Relaxed structures: Ba3GaPO7

In Ba3GaPO7, every Ba atom was replaced by Sr or Pb. Each began in the structure of Ba3GaPO7, and the atoms and the lattice relaxed within its symmetry.

Ba3GaPO7 (P63mc), unstable to distortion according to a learned potential, relaxed in PBE (VASP):
{"group": "P6_3mc", "cell": {"a": 5.969, "c": 14.378}, "sites": [["Ba", "2a", 0, 0, 0.2195], ["Ba", "2b", "1/3", "2/3", 0.0994], ["Ba", "2b", "1/3", "2/3", 0.3853], ["Ga", "2b", "1/3", "2/3", 0.7334], ["O", "2a", 0, 0, 0.3903], ["O", "6c", 0.0111, 0.5056, 0.2404], ["O", "6c", 0.142, 0.2841, 0.5355], ["P", "2a", 0, 0, 0.4978]]}

Sr3GaPO7 (P63mc), held on the lattice of Ba3GaPO7, relaxed in PBE (VASP):
{"group": "P6_3mc", "cell": {"a": 5.969, "c": 14.378}, "sites": [["Ga", "2b", "1/3", "2/3", 0.7354], ["O", "2a", 0, 0, 0.3857], ["O", "6c", 0.0132, 0.5066, 0.2417], ["O", "6c", 0.1426, 0.2852, 0.5318], ["P", "2a", 0, 0, 0.4943], ["Sr", "2a", 0, 0, 0.2227], ["Sr", "2b", "1/3", "2/3", 0.1124], ["Sr", "2b", "1/3", "2/3", 0.3823]]}
